Relaxed structures: In3GaSb2P2

In In3GaSb2P2 at 3 GPa, every Ga atom was replaced by B or Al. Each began in the structure of In3GaSb2P2, and the atoms and the lattice relaxed at 3 GPa within its symmetry.

In3BSb2P2 (Cmm2), at 3 GPa, relaxed in PBEsol:
{"group": "Cmm2", "cell": {"a": 7.992, "b": 8.307, "c": 5.813}, "sites": [["B", "2a", 0, 0, 0.4626], ["In", "2b", 0, 0.5, 0.4881], ["In", "4c", 0.25, 0.25, 0.0322], ["P", "4d", 0.2144, 0, 0.2803], ["Sb", "4e", 0, 0.2144, 0.7122]]}

AlIn3Sb2P2 (Cmm2), at 3 GPa, relaxed in PBEsol:
{"group": "Cmm2", "cell": {"a": 8.429, "b": 8.51, "c": 6.012}, "sites": [["Al", "2a", 0, 0, 0.4633], ["In", "2b", 0, 0.5, 0.4853], ["In", "4c", 0.25, 0.25, 0.0271], ["P", "4d", 0.2425, 0, 0.2594], ["Sb", "4e", 0, 0.2358, 0.7392]]}
